Relaxed structures: HfTaS2Se2

In HfTaS2Se2, one S atom in 12 was replaced by P or Br. All runs used one cell of 36 atoms, in which the atoms and the lattice relaxed.

HfTaS2Se2 (C2/m), relaxed in HSE06+D3(BJ):
{"group": "C2/m", "cell": {"a": 13.113, "b": 3.476, "c": 6.062, "beta": 115.68}, "sites": [["Hf", "2d", 0, 0.5, 0.5], ["S", "4i", 0.1234, 0.5, 0.2773], ["Se", "4i", 0.1401, 0, 0.8063], ["Ta", "2a", 0, 0, 0]]}

P substituting for S in HfTaS2Se2 (C2/m), 1 in 12, relaxed in r2SCAN+D3(BJ):
36
Lattice="-4.066 -5.3171 -5.6402 4.066 -5.3171 5.6402 -9.477 5.3171 5.4428" pbc="T T T"
Ta -4.063 -5.317 -5.615
Hf -5.426 -3.536 -2.86
S -7.617 -3.564 -1.617
Se -4.403 -5.317 -1.187
Se -4.411 -1.774 -1.182
Ta -6.802 -1.68 -0.198
Ta -6.731 -5.317 -0.056
Ta -0.002 -7.084 0.037
Ta -0.002 -3.55 0.037
Se -9.136 -1.778 1.004
Se -2.359 -7.094 1.07
Se -2.359 -3.54 1.07
Se -2.352 0 1.086
S -5.926 -3.533 1.408
S -5.935 0 1.404
S 0.856 -8.86 1.54
S 0.867 -5.317 1.543
S 0.856 -1.774 1.54
Hf -8.105 -3.532 2.674
Hf -8.135 0 2.673
Hf -1.354 -5.317 2.765
Hf -1.36 -1.781 2.78
S -10.307 -3.551 3.936
S -10.319 0 3.937
S -10.307 3.551 3.936
P -3.648 -5.317 3.966
S -3.551 -1.753 4.023
Se -7.121 -5.317 4.369
Se -7.117 -1.765 4.359
Se -7.117 1.765 4.359
Se -0.345 -3.543 4.459
Ta -2.736 -3.637 5.443
Se -5.07 -3.539 6.644
Se -5.036 0 6.638
S -1.859 -1.784 7.048
Hf -4.039 -1.786 8.314

P substituting for S in HfTaS2Se2 (C2/m), 1 in 12, relaxed in rVV10:
36
Lattice="-4.0699 -5.3845 -5.6961 4.0699 -5.3845 5.6961 -9.5238 5.3845 5.5241" pbc="T T T"
Ta -4.071 -5.384 -5.664
Hf -5.443 -3.579 -2.878
S -7.656 -3.61 -1.62
Se -4.387 -5.384 -1.188
Se -4.395 -1.796 -1.182
Ta -6.83 -1.696 -0.2
Ta -0.002 -7.173 0.039
Ta -6.749 -5.384 -0.028
Ta -0.002 -3.596 0.039
Se -9.2 -1.802 1.029
Se -2.399 -7.184 1.082
Se -2.399 -3.585 1.082
Se -2.395 0 1.102
S -5.936 -3.576 1.44
S -5.947 0 1.43
S 0.872 -8.972 1.558
S 0.886 -5.384 1.563
S 0.872 -1.797 1.558
Hf -8.141 -3.575 2.725
Hf -8.17 0 2.714
Hf -1.36 -5.384 2.795
Hf -1.373 -1.806 2.818
P -3.695 -5.384 4.006
S -10.369 -3.597 4.001
S -10.379 0 4.001
S -10.369 3.597 4.001
S -3.586 -1.774 4.076
Se -7.132 -5.384 4.439
Se -7.123 -1.787 4.426
Se -7.123 1.787 4.426
Se -0.325 -3.589 4.515
Ta -2.76 -3.689 5.496
Se -5.13 -3.582 6.725
Se -5.095 0 6.72
S -1.866 -1.809 7.136
Hf -4.071 -1.809 8.421

P substituting for S in HfTaS2Se2 (C2/m), 1 in 12, relaxed in HSE06+D3(BJ):
36
Lattice="-3.875 -5.2323 -5.4927 3.875 -5.2323 5.4927 -9.2034 5.2323 5.4243" pbc="T T T"
Ta -3.87 -5.232 -5.463
Hf -5.209 -3.475 -2.757
S -7.411 -3.507 -1.554
Se -4.177 -5.232 -1.087
Se -4.18 -1.746 -1.081
Ta -6.564 -1.661 -0.136
Ta -6.505 -5.232 -0.016
Ta -0.004 -6.962 0.052
Ta -0.004 -3.503 0.052
Se -2.355 -6.979 1.034
Se -2.355 -3.485 1.034
Se -8.899 -1.749 1.035
Se -2.344 0 1.051
S 0.883 -8.72 1.537
S 0.893 -5.232 1.548
S -5.675 -3.477 1.458
S 0.883 -1.745 1.537
S -5.682 0 1.458
Hf -1.338 -5.232 2.731
Hf -7.855 -3.471 2.694
Hf -1.334 -1.757 2.736
Hf -7.881 0 2.696
P -3.642 -5.232 3.897
S -10.051 -3.494 3.93
S -3.536 -1.725 3.939
S -10.065 0 3.93
S -10.051 3.494 3.93
Se -6.851 -5.232 4.376
Se -0.305 -3.486 4.412
Se -6.852 -1.737 4.374
Se -6.852 1.737 4.374
Ta -2.689 -3.572 5.357
Se -5.024 -3.484 6.528
Se -4.988 0 6.519
S -1.801 -1.755 6.951
Hf -3.98 -1.761 8.186

Br substituting for S in HfTaS2Se2 (C2/m), 1 in 12, relaxed in r2SCAN+D3(BJ):
36
Lattice="-4.0918 -5.3198 -5.6502 4.0918 -5.3198 5.6502 -9.5408 5.3198 5.4546" pbc="T T T"
Hf -5.455 -3.581 -2.884
S -7.684 -3.586 -1.642
Se -4.454 -5.32 -1.191
Se -4.531 -1.775 -1.193
Ta -6.844 -5.32 -0.028
Ta -6.799 -2.117 0.025
Se -9.151 -1.819 0.999
Se -2.333 -7.101 1.069
Se -2.333 -3.538 1.069
Se -2.384 0 1.08
S -6.063 0 1.288
S 0.85 -8.872 1.527
S 0.865 -5.32 1.459
S 0.85 -1.767 1.527
S -5.898 -3.621 1.572
Hf -1.238 -5.32 2.643
Hf -8.142 0 2.641
Hf -8.201 -3.606 2.731
Hf -1.363 -1.739 2.767
S -10.447 -3.556 3.893
S -10.328 0 3.93
S -10.447 3.556 3.893
Br -3.649 -5.32 3.964
S -3.592 -1.734 4.008
Se -7.155 -5.32 4.423
Se -7.173 -1.778 4.367
Se -7.173 1.778 4.367
Se -0.439 -3.545 4.458
Ta -9.52 -1.894 5.388
Ta -9.52 1.894 5.388
Ta -2.707 -3.203 5.675
Se -5.059 -3.501 6.649
Se -5.119 0 6.657
S -1.807 -1.699 7.222
Hf -4.109 -1.713 8.381
Ta -5.45 0 11.066

Br substituting for S in HfTaS2Se2 (C2/m), 1 in 12, relaxed in rVV10:
36
Lattice="-4.0878 -5.3873 -5.6999 4.0878 -5.3873 5.6999 -9.5835 5.3873 5.5403" pbc="T T T"
Hf -5.464 -3.63 -2.894
S -7.719 -3.63 -1.639
Se -4.433 -5.387 -1.181
Se -4.515 -1.795 -1.184
Ta -6.869 -5.387 0.003
Ta -6.818 -2.148 0.053
Se -9.211 -1.84 1.029
Se -2.368 -7.192 1.082
Se -2.368 -3.583 1.082
Se -2.426 0 1.094
S -6.068 0 1.327
S 0.862 -8.986 1.544
S 0.886 -5.387 1.468
S 0.862 -1.788 1.544
S -5.895 -3.667 1.618
Hf -1.233 -5.387 2.663
Hf -8.17 0 2.689
Hf -8.232 -3.661 2.779
Hf -1.376 -1.758 2.806
Br -3.687 -5.387 4.009
S -10.513 -3.603 3.952
S -10.382 0 3.999
S -10.513 3.603 3.952
S -3.631 -1.757 4.06
Se -7.176 -1.803 4.44
Se -7.176 1.803 4.44
Se -7.158 -5.387 4.501
Se -0.427 -3.592 4.515
Ta -9.561 -1.929 5.461
Ta -9.561 1.929 5.461
Ta -2.73 -3.24 5.753
Se -5.123 -3.547 6.729
Se -5.19 0 6.732
S -1.807 -1.72 7.318
Hf -4.144 -1.727 8.479
Ta -5.5 0 11.197

Br substituting for S in HfTaS2Se2 (C2/m), 1 in 12, relaxed in HSE06+D3(BJ):
36
Lattice="-3.8921 -5.2338 -5.5167 3.8921 -5.2338 5.5167 -9.2556 5.2338 5.4565" pbc="T T T"
Hf -5.224 -3.534 -2.763
S -7.464 -3.524 -1.58
Se -4.204 -5.234 -1.071
Se -4.284 -1.745 -1.087
Ta -6.593 -5.234 0.024
Ta -6.556 -2.074 0.078
Se -8.903 -1.78 1.027
Se -2.311 -6.999 1.058
Se -2.311 -3.468 1.058
Se -2.376 0 1.067
S 0.864 -5.234 1.383
S -5.82 0 1.359
S 0.899 -8.753 1.573
S -5.643 -3.553 1.627
S 0.899 -1.715 1.573
Hf -1.172 -5.234 2.603
Hf -7.95 -3.559 2.734
Hf -7.924 0 2.713
Hf -1.332 -1.7 2.753
Br -3.579 -5.234 3.923
S -10.206 -3.521 3.851
S -3.571 -1.71 3.937
S -10.206 3.521 3.851
S -10.031 0 4.015
Se -6.899 -5.234 4.429
Se -0.392 -3.489 4.43
Se -6.915 -1.773 4.386
Se -6.915 1.773 4.386
Ta -9.242 -2.007 5.405
Ta -9.242 2.007 5.405
Ta -2.664 -3.159 5.594
Se -5.011 -3.454 6.544
Se -5.077 0 6.53
S -1.751 -1.681 7.144
Hf -4.058 -1.675 8.251
Ta -5.375 0 10.947
